Relaxed structures: Hf4ZrN5

One point defect at a time was put into Hf4ZrN5: Hf vacancy (site 1 of 2); H interstitial. The perfect cell has 30 atoms. Its lattice was held, and the atoms relaxed.

Hf4ZrN5 (C2/m), relaxed in r2SCAN (VASP):
{"group": "C2/m", "cell": {"a": 10.632, "b": 3.198, "c": 7.847, "beta": 119.56}, "sites": [["Hf", "4i", 0.0977, 0.5, 0.895], ["Hf", "4i", 0.2046, 0, 0.3029], ["N", "2a", 0, 0, 0], ["N", "4i", 0.1048, 0.5, 0.3948], ["N", "4i", 0.2053, 0, 0.8089], ["Zr", "2c", 0, 0, 0.5]]}

Hf4ZrN5 (C2/m), relaxed in PBEsol (VASP):
{"group": "C2/m", "cell": {"a": 10.568, "b": 3.183, "c": 7.801, "beta": 119.52}, "sites": [["Hf", "4i", 0.0985, 0.5, 0.897], ["Hf", "4i", 0.2028, 0, 0.3018], ["N", "2a", 0, 0, 0], ["N", "4i", 0.1035, 0.5, 0.3964], ["N", "4i", 0.2036, 0, 0.8062], ["Zr", "2c", 0, 0, 0.5]]}

A neutral Hf vacancy (site 1 of 2) in Hf4ZrN5 (C2/m), 30-atom cell, relaxed in r2SCAN (VASP):
29
Lattice="5.3161 -4.7975 -0.0017 5.3161 4.7975 -0.0017 -3.8684 0 6.827" pbc="T T T"
N 5.311 -1.594 0
N 5.311 1.594 0
N 0.01 0 0.122
Hf 3.834 0 0.623
Hf 3.872 -3.235 0.657
Hf 3.872 3.235 0.657
N 2.403 -1.601 1.326
N 7.714 0 1.318
N 2.403 1.601 1.326
Hf 6.303 -1.563 2.109
Hf 1.047 0 2.124
Hf 6.303 1.563 2.109
N 4.895 0 2.575
N 4.888 -3.202 2.692
N 4.888 3.202 2.692
Zr 3.47 -1.501 3.436
Zr 3.47 1.501 3.436
Zr 8.651 0 3.46
N 1.946 -3.125 4.078
N 1.946 3.125 4.078
N 1.853 0 4.166
Hf 0.456 -1.676 4.764
Hf 0.456 1.676 4.764
N 4.296 -1.675 5.545
N -0.96 0 5.489
N 4.296 1.675 5.545
Hf 2.792 -3.267 6.094
Hf 2.959 0 6.063
Hf 2.792 3.267 6.094

A neutral Hf vacancy (site 1 of 2) in Hf4ZrN5 (C2/m), 30-atom cell, relaxed in PBEsol (VASP):
29
Lattice="5.2842 -4.7748 -0.0005 5.2842 4.7748 -0.0005 -3.8437 0 6.7889" pbc="T T T"
N 5.283 -1.588 0.001
N 5.283 1.588 0.001
N 0.005 0 0.107
Hf 3.813 0 0.624
Hf 3.846 -3.213 0.653
Hf 3.846 3.213 0.653
N 2.392 -1.591 1.327
N 7.673 0 1.324
N 2.392 1.591 1.327
Hf 6.259 -1.561 2.086
Hf 1.02 0 2.105
Hf 6.259 1.561 2.086
N 4.852 0 2.59
N 4.849 -3.186 2.688
N 4.849 3.186 2.688
Zr 3.445 -1.516 3.412
Zr 8.603 0 3.434
Zr 3.445 1.516 3.412
N 1.938 -3.119 4.059
N 1.875 0 4.129
N 1.938 3.119 4.059
Hf 0.462 -1.659 4.745
Hf 0.462 1.659 4.745
N -0.961 0 5.444
N 4.274 -1.659 5.498
N 4.274 1.659 5.498
Hf 2.936 0 6.05
Hf 2.789 -3.245 6.074
Hf 2.789 3.245 6.074

A neutral H interstitial in Hf4ZrN5 (C2/m), 30-atom cell, relaxed in r2SCAN (VASP):
31
Lattice="5.3161 -4.7975 -0.0017 5.3161 4.7975 -0.0017 -3.8684 0 6.827" pbc="T T T"
N 5.296 -1.586 0.047
N 10.588 0 0.038
N 5.296 1.586 0.047
Hf 3.848 -3.2 0.784
Hf 3.841 0 0.772
Hf 3.848 3.2 0.784
N 7.67 0 1.337
N 2.373 -1.585 1.361
N 2.373 1.585 1.361
Hf 6.311 -1.61 2.109
Hf 0.96 0 2.125
Hf 6.311 1.61 2.109
N 4.941 0 2.655
N 4.876 -3.18 2.76
N 4.876 3.18 2.76
Zr 3.337 -1.608 3.466
Zr 8.661 0 3.457
Zr 3.337 1.608 3.466
N 1.818 -3.203 4.196
N 1.726 0 4.182
N 1.818 3.203 4.196
H 3.824 0 4.463
Hf 0.404 -1.602 4.812
Hf 5.705 0 4.806
Hf 0.404 1.602 4.812
N 4.362 -1.693 5.636
N -0.981 0 5.57
N 4.362 1.693 5.636
Hf 2.891 0 6.139
Hf 2.855 -3.209 6.175
Hf 2.855 3.209 6.175

A neutral H interstitial in Hf4ZrN5 (C2/m), 30-atom cell, relaxed in PBEsol (VASP):
31
Lattice="5.2842 -4.7748 -0.0005 5.2842 4.7748 -0.0005 -3.8437 0 6.7889" pbc="T T T"
N 5.264 -1.579 0.048
N 10.523 0 0.043
N 5.264 1.579 0.048
Hf 3.825 -3.181 0.763
Hf 3.816 0 0.752
Hf 3.825 3.181 0.763
N 2.367 -1.583 1.376
N 7.634 0 1.356
N 2.367 1.583 1.376
Hf 6.251 -1.604 2.092
Hf 0.94 0 2.102
Hf 6.251 1.604 2.092
N 4.886 0 2.656
N 4.822 -3.17 2.754
N 4.822 3.17 2.754
Zr 8.611 0 3.447
Zr 3.323 -1.592 3.452
Zr 3.323 1.592 3.452
N 1.743 0 4.142
N 1.832 -3.184 4.156
N 1.832 3.184 4.156
H 3.807 0 4.446
Hf 0.419 -1.594 4.793
Hf 5.693 0 4.791
Hf 0.419 1.594 4.793
N -0.978 0 5.524
N 4.326 -1.681 5.585
N 4.326 1.681 5.585
Hf 2.872 0 6.124
Hf 2.84 -3.196 6.153
Hf 2.84 3.196 6.153
